Relaxed structures: Mg5ZnO6

Films of Mg5ZnO6 with (100) faces were cut to different thicknesses. Each has the bulk's composition, and bare surfaces. The in-plane lattice was held at the bulk's, and all atoms relaxed.

Mg5ZnO6 (C2/m), relaxed in PBEsol (VASP):
{"group": "C2/m", "cell": {"a": 13.002, "b": 2.987, "c": 5.967, "beta": 103.25}, "sites": [["Mg", "2d", 0, 0.5, 0.5], ["Mg", "4i", 0.1656, 0, 0.8333], ["Mg", "4i", 0.1666, 0, 0.3329], ["O", "4i", 0.0001, 0, 0.2555], ["O", "4i", 0.1664, 0.5, 0.5832], ["O", "4i", 0.1684, 0.5, 0.0843], ["Zn", "2b", 0, 0.5, 0]]}

The (100) surface of Mg5ZnO6 (C2/m), 6.3 Å film, relaxed in PBEsol (VASP):
12
Lattice="2.9874 0 0 0 5.9667 0 0 0 17.2632" pbc="T T F"
O 0 1.49 6.469
O 0 4.474 6.508
Mg 1.494 0 6.554
Mg 1.494 2.98 6.554
Zn 0 1.49 8.632
O 1.494 3.015 8.632
Mg 0 4.474 8.632
O 1.494 5.932 8.632
Mg 1.494 0 10.709
Mg 1.494 2.98 10.709
O 0 1.49 10.794
O 0 4.474 10.755

The (100) surface of Mg5ZnO6 (C2/m), 12.7 Å film, relaxed in PBEsol (VASP):
24
Lattice="2.9874 0 0 0 5.9667 0 0 0 23.5911" pbc="T T F"
O 0 1.49 6.463
O 0 4.474 6.506
Mg 1.494 2.982 6.554
Mg 1.494 5.965 6.553
Zn 0 1.488 8.613
O 1.494 3.014 8.634
Mg 0 4.475 8.631
O 1.494 5.933 8.636
Mg 1.494 0.002 10.741
Mg 1.494 2.976 10.728
O 0 4.473 10.737
O 0 1.489 10.76
O 1.494 2.981 12.831
Mg 0 4.468 12.85
Mg 0 1.494 12.863
O 1.494 5.964 12.854
O 0 1.456 14.957
Zn 1.494 2.982 14.979
O 0 4.504 14.955
Mg 1.494 5.962 14.96
Mg 0 1.488 17.037
Mg 0 4.473 17.038
O 1.494 2.98 17.128
O 1.494 5.963 17.085

The (100) surface of Mg5ZnO6 (C2/m), 19.0 Å film, relaxed in PBEsol (VASP):
36
Lattice="2.9874 0 0 0 5.9667 0 0 0 29.919" pbc="T T F"
O 0 1.49 6.461
O 0 4.474 6.504
Mg 1.494 2.983 6.551
Mg 1.494 5.965 6.55
Zn 0 1.488 8.609
O 1.494 3.014 8.632
Mg 0 4.475 8.628
O 1.494 5.933 8.633
Mg 1.494 0.003 10.738
Mg 1.494 2.976 10.725
O 0 4.473 10.735
O 0 1.489 10.758
O 1.494 2.981 12.827
Mg 0 4.47 12.849
Mg 0 1.492 12.862
O 1.494 5.964 12.852
O 0 1.456 14.961
Zn 1.494 2.98 14.96
O 0 4.504 14.958
Mg 1.494 5.964 14.96
Mg 0 1.49 17.07
O 1.494 2.979 17.092
Mg 0 4.468 17.057
O 1.494 5.963 17.067
O 0 1.487 19.184
Mg 1.494 2.985 19.194
O 0 4.472 19.161
Mg 1.494 5.958 19.181
O 1.494 0.028 21.286
Mg 0 1.486 21.291
O 1.494 2.946 21.287
Zn 0 4.472 21.31
O 0 1.487 23.415
Mg 1.494 2.978 23.368
Mg 1.494 5.963 23.369
O 0 4.47 23.458
